Trigonal Ba3Sr2In4 from first principles

The starting structure is a calculated one from the Alexandria database (agm003342988).

Our DFT code relaxed the cell in r2SCAN, with our DFT code's soft PAW datasets, plane waves to 500 eV, Gaussian smearing of 0.1 eV. That geometry also served for the hybrid HSE06 (our DFT code). A copy was also relaxed with PBEsol (our DFT code) and the machine-learned potential MACE-MPA-0.

Computing times, on virtual CPUs of a shared Intel Xeon server
Method | k-points | One run
r2SCAN (our DFT code) | 6×6×3 | 80 s on 1 CPU
r2SCAN (VASP) | 6×6×3 | not given
PBEsol (our DFT code) | 6×6×3 | 61 s on 1 CPU
r2SCAN+D3(BJ)-ATM (our DFT code) | 6×6×3 | 53 s on 1 CPU
HSE06 (our DFT code) | 6×6×3 | 64 s on 6 CPUs
MACE-MPA-0 | n/a | under 1 s on 1 CPU
One run is the wall time to compute the 9-atom cell from scratch, at fixed geometry with those k-points, plus any analysis of its bands, orbitals and charges, which differs between methods.

HSE06 tends to make a metal's bands too wide and its moments too large, so a GGA is often nearer to measurement. The density of states is a broadened average over interpolated bands, and can be 20% or more from the value at the Fermi level itself.

Property | r2SCAN | HSE06 | PBEsol | MACE-MPA-0
Formation energy (eV/atom) | −0.473 | n/a | −0.397 | −0.362
Volume per atom (Å³) | 38.03 | n/a | 35.83 | 38.65
Bulk modulus (GPa) | n/a | n/a | 24 | 20
Density of states at E_F (states/eV per atom) | 0.71 | 0.63 | 0.65 | n/a
Shear modulus (GPa) | n/a | n/a | 15 | 12
Debye temperature from elasticity (K) | n/a | n/a | 166 | 149
Highest phonon at Γ (cm⁻¹) | n/a | n/a | 114 | 111

It has no band gap in r2SCAN. It has none in HSE06 either.

At 0 K, PBEsol finds no imaginary vibration at the zone centre.

data_Ba3Sr2In4
_symmetry_space_group_name_H-M 'P-3m1'
_symmetry_Int_Tables_number 164
_cell_length_a 5.953
_cell_length_b 5.953
_cell_length_c 11.152
_cell_angle_alpha 90
_cell_angle_beta 90
_cell_angle_gamma 120
loop_
_atom_site_label
_atom_site_fract_x
_atom_site_fract_y
_atom_site_fract_z
Sr1 0.6667 0.3333 0.209
In1 0 0 0.3538
In2 0.3333 0.6667 0.0994
Ba1 0 0 0
Ba2 0.3333 0.6667 0.4125